Relaxed structures: Np

Films of Np with (100) faces were cut to different thicknesses. Each has the bulk's composition, and bare surfaces. The in-plane lattice was held at the bulk's, and all atoms relaxed.

The (100) surface of Np (P4/nmm), 4.6 Å film, relaxed in r2SCAN:
4
Lattice="3.4747 0 0 0 4.5704 0 0 0 15.2791" pbc="T T F"
Np 0.021 2.285 6.447
Np 2.545 0 6.644
Np 0.93 2.285 8.635
Np 3.454 0 8.832

The (100) surface of Np (P4/nmm), 4.6 Å film, relaxed in PBEsol:
4
Lattice="3.4025 0 0 0 4.5587 0 0 0 15.2791" pbc="T T F"
Np 0.007 2.279 6.497
Np 2.435 0 6.607
Np 0.967 2.279 8.672
Np 3.396 0 8.782

The (100) surface of Np (P4/nmm), 6.8 Å film, relaxed in r2SCAN:
6
Lattice="3.4747 0 0 0 4.5704 0 0 0 17.5583" pbc="T T F"
Np 3.425 2.285 6.533
Np 2.467 0 6.582
Np 3.436 0 8.779
Np 1.043 2.285 8.779
Np 2.467 0 10.976
Np 3.425 2.285 11.025

The (100) surface of Np (P4/nmm), 6.8 Å film, relaxed in PBEsol:
6
Lattice="3.4025 0 0 0 4.5587 0 0 0 17.5583" pbc="T T F"
Np 2.385 0 6.572
Np 3.352 2.279 6.559
Np 3.376 0 8.779
Np 1.075 2.279 8.779
Np 2.385 0 10.986
Np 3.352 2.279 10.999

The (100) surface of Np (P4/nmm), 9.1 Å film, relaxed in r2SCAN:
8
Lattice="3.4747 0 0 0 4.5704 0 0 0 19.8374" pbc="T T F"
Np 3.415 2.285 6.504
Np 2.457 0 6.594
Np 1.052 2.285 8.735
Np 3.452 0 8.788
Np 0.023 2.285 11.05
Np 2.422 0 11.102
Np 1.018 2.285 13.244
Np 0.06 0 13.334

The (100) surface of Np (P4/nmm), 9.1 Å film, relaxed in PBEsol:
8
Lattice="3.4025 0 0 0 4.5587 0 0 0 19.8374" pbc="T T F"
Np 3.309 2.279 6.546
Np 2.35 0 6.588
Np 1.07 2.279 8.741
Np 3.376 0 8.788
Np 0.026 2.279 11.049
Np 2.333 0 11.096
Np 1.053 2.279 13.25
Np 0.093 0 13.291

The (100) surface of Np (P4/nmm), 11.4 Å film, relaxed in r2SCAN:
10
Lattice="3.4747 0 0 0 4.5704 0 0 0 22.1165" pbc="T T F"
Np 3.423 2.285 6.501
Np 2.465 0 6.583
Np 1.054 2.285 8.743
Np 3.46 0 8.773
Np 2.406 0 11.058
Np 0.004 2.285 11.058
Np 3.46 0 13.343
Np 1.054 2.285 13.373
Np 2.465 0 15.534
Np 3.423 2.285 15.616

The (100) surface of Np (P4/nmm), 11.4 Å film, relaxed in PBEsol:
10
Lattice="3.4025 0 0 0 4.5587 0 0 0 22.1165" pbc="T T F"
Np 3.333 2.279 6.548
Np 2.372 0 6.577
Np 3.4 0 8.778
Np 1.086 2.279 8.75
Np 2.331 0 11.058
Np 0.021 2.279 11.058
Np 3.4 0 13.338
Np 1.086 2.279 13.366
Np 2.372 0 15.539
Np 3.333 2.279 15.568
